Relaxed structures: CoTeS2

The amount of P in CoTeS2 was varied, by putting it in place of one S atom in cells of 28, 16 and 8 atoms. In each cell the atoms and the lattice relaxed.

CoTeS2 (R-3m), relaxed in HSE12s:
{"group": "R-3m", "cell": {"a": 3.412, "c": 22.656}, "sites": [["Co", "3a", 0, 0, 0], ["S", "6c", 0, 0, 0.3837], ["Te", "3b", 0, 0, 0.5]]}

CoTeS2 (R-3m), relaxed in HSE06:
{"group": "R-3m", "cell": {"a": 3.41, "c": 22.604}, "sites": [["Co", "3a", 0, 0, 0], ["S", "6c", 0, 0, 0.3832], ["Te", "3b", 0, 0, 0.5]]}

P substituting for S in CoTeS2 (R-3m), 7.14% P, relaxed in r2SCAN:
{"group": "R3", "cell": {"a": 9.046, "c": 22.918}, "sites": [["Co", "3a", 0, 0, 0.4293], ["Co", "9b", 0.0439, 0.2345, 0.0967], ["Co", "9b", 0.1418, 0.7124, 0.4286], ["P", "3a", 0, 0, 0.8052], ["S", "3a", 0, 0, 0.0483], ["S", "9b", 0.0487, 0.2364, 0.7136], ["S", "9b", 0.0532, 0.2401, 0.4779], ["S", "9b", 0.144, 0.7153, 0.8119], ["S", "9b", 0.1524, 0.7246, 0.0461], ["Te", "3a", 0, 0, 0.913], ["Te", "9b", 0.0695, 0.2355, 0.592], ["Te", "9b", 0.185, 0.7562, 0.9346]]}

P substituting for S in CoTeS2 (R-3m), 7.14% P, relaxed in PBEsol:
{"group": "R3", "cell": {"a": 8.95, "c": 22.617}, "sites": [["Co", "3a", 0, 0, 0.285], ["Co", "9b", 0.0462, 0.8076, 0.9525], ["Co", "9b", 0.1421, 0.4315, 0.284], ["P", "3a", 0, 0, 0.9092], ["S", "3a", 0, 0, 0.6654], ["S", "9b", 0.0473, 0.8095, 0.5698], ["S", "9b", 0.0571, 0.8178, 0.334], ["S", "9b", 0.1454, 0.4304, 0.6662], ["S", "9b", 0.1466, 0.4272, 0.904], ["Te", "3a", 0, 0, 0.7982], ["Te", "9b", 0.0874, 0.85, 0.4491], ["Te", "9b", 0.1761, 0.4303, 0.7878]]}

P substituting for S in CoTeS2 (R-3m), 7.14% P, relaxed in r2SCAN+rVV10:
{"group": "R3", "cell": {"a": 9.004, "c": 22.816}, "sites": [["Co", "3a", 0, 0, 0.285], ["Co", "9b", 0.0461, 0.8082, 0.9524], ["Co", "9b", 0.1426, 0.4318, 0.2841], ["P", "3a", 0, 0, 0.9088], ["S", "3a", 0, 0, 0.6663], ["S", "9b", 0.0483, 0.8103, 0.5687], ["S", "9b", 0.0574, 0.8184, 0.335], ["S", "9b", 0.1456, 0.43, 0.6676], ["S", "9b", 0.1465, 0.4269, 0.9028], ["Te", "3a", 0, 0, 0.8004], ["Te", "9b", 0.0853, 0.8475, 0.4476], ["Te", "9b", 0.1683, 0.4304, 0.7884]]}

P substituting for S in CoTeS2 (R-3m), 7.14% P, relaxed in HSE12s:
{"group": "R3", "cell": {"a": 9.025, "c": 22.796}, "sites": [["Co", "3a", 0, 0, 0.8582], ["Co", "9b", 0.0441, 0.2349, 0.5258], ["Co", "9b", 0.1406, 0.713, 0.8571], ["P", "3a", 0, 0, 0.2346], ["S", "3a", 0, 0, 0.4766], ["S", "9b", 0.0489, 0.2373, 0.1411], ["S", "9b", 0.0525, 0.2397, 0.908], ["S", "9b", 0.1442, 0.7157, 0.2421], ["S", "9b", 0.1524, 0.7244, 0.4739], ["Te", "3a", 0, 0, 0.342], ["Te", "9b", 0.0668, 0.2367, 0.021], ["Te", "9b", 0.1785, 0.7496, 0.3606]]}

P substituting for S in CoTeS2 (R-3m), 7.14% P, relaxed in HSE06:
{"group": "R3", "cell": {"a": 9.019, "c": 22.777}, "sites": [["Co", "3a", 0, 0, 0.1418], ["Co", "9b", 0.0461, 0.8076, 0.8096], ["Co", "9b", 0.1423, 0.4317, 0.1409], ["P", "3a", 0, 0, 0.7661], ["S", "3a", 0, 0, 0.523], ["S", "9b", 0.049, 0.8109, 0.4253], ["S", "9b", 0.0581, 0.8195, 0.1923], ["S", "9b", 0.1451, 0.4298, 0.5249], ["S", "9b", 0.1462, 0.4266, 0.7594], ["Te", "3a", 0, 0, 0.6581], ["Te", "9b", 0.0865, 0.8487, 0.305], ["Te", "9b", 0.1642, 0.4303, 0.6463]]}

P substituting for S in CoTeS2 (R-3m), 12.5% P, relaxed in r2SCAN:
{"group": "R3m", "cell": {"a": 6.83, "c": 22.809}, "sites": [["Co", "3a", 0, 0, 0.9977], ["Co", "9b", 0.0027, 0.5014, 0.998], ["P", "3a", 0, 0, 0.6206], ["S", "3a", 0, 0, 0.3834], ["S", "9b", 0.0022, 0.5011, 0.38], ["S", "9b", 0.1678, 0.3356, 0.9496], ["Te", "3a", 0, 0, 0.5124], ["Te", "9b", 0.1675, 0.3349, 0.8344]]}

P substituting for S in CoTeS2 (R-3m), 12.5% P, relaxed in PBEsol:
{"group": "R3m", "cell": {"a": 6.767, "c": 22.476}, "sites": [["Co", "3a", 0, 0, 0.0018], ["Co", "9b", 0.1682, 0.3365, 0.3347], ["P", "3a", 0, 0, 0.3787], ["S", "3a", 0, 0, 0.6159], ["S", "9b", 0.0023, 0.5011, 0.3824], ["S", "9b", 0.1679, 0.3359, 0.9539], ["Te", "3a", 0, 0, 0.4901], ["Te", "9b", 0.0013, 0.5006, 0.5001]]}

P substituting for S in CoTeS2 (R-3m), 12.5% P, relaxed in r2SCAN+rVV10:
{"group": "R3m", "cell": {"a": 6.799, "c": 22.719}, "sites": [["Co", "3a", 0, 0, 0.002], ["Co", "9b", 0.1682, 0.3363, 0.335], ["P", "3a", 0, 0, 0.3795], ["S", "3a", 0, 0, 0.6159], ["S", "9b", 0.0023, 0.5011, 0.3838], ["S", "9b", 0.1677, 0.3355, 0.9529], ["Te", "3a", 0, 0, 0.4882], ["Te", "9b", 0.0015, 0.5008, 0.4997]]}

P substituting for S in CoTeS2 (R-3m), 12.5% P, relaxed in HSE12s:
{"group": "R3m", "cell": {"a": 6.808, "c": 22.849}, "sites": [["Co", "3a", 0, 0, 0.0029], ["Co", "9b", 0.1684, 0.3369, 0.3357], ["P", "3a", 0, 0, 0.3807], ["S", "3a", 0, 0, 0.6175], ["S", "9b", 0.0011, 0.5006, 0.3855], ["S", "9b", 0.167, 0.3339, 0.9526], ["Te", "3a", 0, 0, 0.4869], ["Te", "9b", 0.0017, 0.5009, 0.4968]]}

P substituting for S in CoTeS2 (R-3m), 12.5% P, relaxed in HSE06:
{"group": "R3m", "cell": {"a": 6.802, "c": 22.811}, "sites": [["Co", "3a", 0, 0, 0.0032], ["Co", "9b", 0.1681, 0.3363, 0.336], ["P", "3a", 0, 0, 0.3802], ["S", "3a", 0, 0, 0.6175], ["S", "9b", 0.0017, 0.5009, 0.3848], ["S", "9b", 0.1674, 0.3348, 0.9534], ["Te", "3a", 0, 0, 0.4873], ["Te", "9b", 0.0015, 0.5008, 0.4963]]}

P substituting for S in CoTeS2 (R-3m), 25% P, relaxed in r2SCAN:
8
Lattice="1.6959 2.9373 0 1.6959 -2.9373 0 0 -1.9582 -15.6637" pbc="T T T"
Co 1.696 0.979 -15.45
S 1.696 -2.937 -14.353
Te 1.696 -2.937 -11.761
S 1.696 -2.937 -9.014
Co 1.696 -0.979 -7.847
P 1.696 0.979 -6.818
Te 1.696 0.979 -4.301
S 1.696 0.979 -0.942

P substituting for S in CoTeS2 (R-3m), 25% P, relaxed in PBEsol:
8
Lattice="1.6839 2.9166 0 1.6839 -2.9166 0 0 -1.9444 -15.2706" pbc="T T T"
Co 1.684 0.972 -15.132
S 1.684 -2.917 -14.073
Te 1.684 -2.917 -11.424
S 1.684 -2.917 -8.761
Co 1.684 -0.972 -7.644
P 1.684 0.972 -6.622
Te 1.684 0.972 -4.089
S 1.684 0.972 -0.972

P substituting for S in CoTeS2 (R-3m), 25% P, relaxed in r2SCAN+rVV10:
8
Lattice="1.6895 2.9263 0 1.6895 -2.9263 0 0 -1.9509 -15.4967" pbc="T T T"
Co 1.689 0.975 -15.326
S 1.689 -2.926 -14.224
Te 1.689 -2.926 -11.618
S 1.689 -2.926 -8.918
Co 1.689 -0.975 -7.752
P 1.689 0.975 -6.717
Te 1.689 0.975 -4.2
S 1.689 0.975 -0.98

P substituting for S in CoTeS2 (R-3m), 25% P, relaxed in HSE12s:
8
Lattice="1.6937 2.9335 0 1.6937 -2.9335 0 0 -1.9557 -15.5643" pbc="T T T"
Co 1.694 0.978 -15.352
S 1.694 -2.933 -14.218
Te 1.694 -2.933 -11.665
S 1.694 -2.933 -8.98
Co 1.694 -0.978 -7.822
P 1.694 0.978 -6.755
Te 1.694 0.978 -4.299
S 1.694 0.978 -0.949

P substituting for S in CoTeS2 (R-3m), 25% P, relaxed in HSE06:
8
Lattice="1.6916 2.9299 0 1.6916 -2.9299 0 0 -1.9533 -15.5767" pbc="T T T"
Co 1.692 0.977 -15.348
S 1.692 -2.93 -14.241
Te 1.692 -2.93 -11.679
S 1.692 -2.93 -8.979
Co 1.692 -0.977 -7.826
P 1.692 0.977 -6.787
Te 1.692 0.977 -4.307
S 1.692 0.977 -0.928
